Relaxed structures: TaNbCN

Shear strain was applied to TaNbCN between [1-100] and [0001]. The strain is the decrease of the right angle between them, in hundredths of a radian. Only the atoms relaxed in the strained cells.

TaNbCN (R3m), +2.25% shear strain between [1-100] and [0001], relaxed in PBE:
{"group": "Cm", "cell": {"a": 5.462, "b": 3.153, "c": 5.443, "beta": 108.25}, "sites": [["C", "2a", 0.4981, 0.5, 0.9954], ["N", "2a", 0.0039, 0.5, 0.5084], ["Nb", "2a", 0.2384, 0.5, 0.2284], ["Ta", "2a", 0.2596, 0, 0.7678]]}

TaNbCN (R3m), +4.5% shear strain between [1-100] and [0001], relaxed in PBE:
{"group": "Cm", "cell": {"a": 5.463, "b": 3.153, "c": 5.405, "beta": 107.09}, "sites": [["C", "2a", 0.4977, 0.5, 0.9955], ["N", "2a", 0.0053, 0.5, 0.5087], ["Nb", "2a", 0.2338, 0.5, 0.228], ["Ta", "2a", 0.2632, 0, 0.7678]]}

TaNbCN (R3m), +6.75% shear strain between [1-100] and [0001], relaxed in PBE:
{"group": "Cm", "cell": {"a": 5.464, "b": 3.153, "c": 5.367, "beta": 105.92}, "sites": [["C", "2a", 0.4972, 0.5, 0.9957], ["N", "2a", 0.0072, 0.5, 0.5095], ["Nb", "2a", 0.2292, 0.5, 0.2271], ["Ta", "2a", 0.2664, 0, 0.7677]]}
